Computed properties of W2NbVO8 (Cmm2)

W2NbVO8 was derived from TaNbO4 (P-421m; itself made from NbO2 by substitution) by replacing Ta by W, then replacing 50% of the Nb by V in an ordered pattern.

How was it computed?
Quantum ESPRESSO relaxed the cell in PBE, with GBRV 1.5 ultrasoft PBE pseudopotentials, cutoffs of 50 Ry for the orbitals and 400 Ry for the density, and Gaussian smearing of 0.1 eV. That geometry also served for r2SCAN (VASP). A copy was also relaxed with the machine-learned potential MACE-MPA-0.

Computing times, on virtual CPUs of a shared server
Method | k-points | One run
PBE (Quantum ESPRESSO) | 7×7×6 | 2.3 min on 16 CPUs
r2SCAN (VASP) | 7×7×6 | not given
MACE-MPA-0 | n/a | under 1 s on 1 CPU
One run is the wall time to compute the 12-atom cell from scratch, at fixed geometry with those k-points, plus any analysis of its bands, orbitals and charges, which differs between methods.

PBE often misses the gap of magnetic compounds like this one. The spins were started parallel, and another order may lie lower.

What does the calculation predict?
Property | Method and value
Formation energy (eV/atom) | PBE gives −2.172
Spin moment per atom (μB) | PBE gives 0.13, r2SCAN gives 0.15
Volume per atom (Å³) | PBE gives 11.24, MACE-MPA-0 gives 11.96
Bulk modulus (GPa) | MACE-MPA-0 gives 185

It has no band gap in PBE, and the states at the Fermi level are mainly W d and V d.

What is known of its stability?
At 0 K, MACE-MPA-0 finds no imaginary vibration in a supercell of 48 atoms.

Where are the atoms?
The crystal is orthorhombic (Cmm2). Its primitive cell in extended XYZ format, in Å:
12
Lattice="0 4.851 -0.0248 0 -0.0248 4.851 5.7308 0 0" pbc="T T T"
O 3.521 1.038 3.476
O 5 1.344 1.069
O 3.521 3.788 1.35
O 5 3.482 3.757
O 0.736 0.95 3.388
O 2.216 1.392 1.021
O 0.736 3.876 1.438
O 2.216 3.434 3.805
V 4.888 -0.012 2.426
Nb 0.602 2.426 -0.012
W 3.735 2.426 -0.012
W 2.213 -0.012 2.426